Crystal record: Pt6MgAl (Fm-3m)

Pt6MgAl was derived from Pt3Al (I4/mcm) by replacing 50% of the Al by Mg in an ordered pattern.

How was it computed?
Our DFT code relaxed the cell in r2SCAN, with our DFT code's soft PAW datasets, plane waves to 500 eV, Gaussian smearing of 0.1 eV. A copy was also relaxed with the hybrid HSE06 (our DFT code), PBEsol (our DFT code) and the machine-learned potential PET-OMat-S.

Computing times, on virtual CPUs of a shared AMD EPYC server
Method | k-points | One run
r2SCAN (our DFT code) | 9×9×9 | 39 s on 1 CPU
r2SCAN (VASP) | 9×9×9 | not given
PBEsol (our DFT code) | 9×9×9 | 45 s on 1 CPU
LAK (VASP) | 9×9×9 | not given
r2SCAN-L (VASP) | 9×9×9 | not given
HSE06 (our DFT code) | 7×7×7 | 32 s on 6 CPUs
HISS (our DFT code) | 7×7×7 | 38 s on 6 CPUs
PET-OMat-S | n/a | under 1 s on 1 CPU
One run is the wall time to compute the 8-atom cell from scratch, at fixed geometry with those k-points, plus any analysis of its bands, orbitals and charges, which differs between methods.

HSE06 tends to make a metal's bands too wide and its moments too large, so a GGA is often nearer to measurement. The density of states is a broadened average over interpolated bands, and can be 20% or more from the value at the Fermi level itself.

What does the calculation predict?
Property | r2SCAN | HSE06 | PBEsol | PET-OMat-S
Formation energy (eV/atom) | −0.679 | −0.771 | −0.643 | −0.645
Volume per atom (Å³) | 14.91 | 14.80 | 14.72 | 15.26
Bulk modulus (GPa) | n/a | 229 | 234 | 187
Density of states within 0.4 eV of E_F (states/eV per atom) | 0.64 | 0.53 | 0.65 | n/a
Shear modulus (GPa) | n/a | 95 | 101 | 68
Debye temperature from elasticity (K) | n/a | 319 | 329 | 273

It has no band gap in r2SCAN, and the states at the Fermi level are mainly Pt d. It has none in HSE06 or HISS either.

What is known of its stability?
At 0 K, r2SCAN finds no imaginary vibration at the zone centre.

Where are the atoms?
The crystal is cubic (Fm-3m). Its primitive cell in extended XYZ format, in Å:
8
Lattice="-2.7624 2.7624 3.9067 2.7624 -2.7624 3.9067 2.7624 2.7624 -3.9067" pbc="T T T"
Mg 0 2.762 1.953
Al 2.762 0 1.953
Pt 0 0 1.953
Pt 0 0 5.86
Pt -1.381 1.381 3.907
Pt 1.381 -1.381 3.907
Pt 1.381 1.381 0
Pt 1.381 1.381 3.907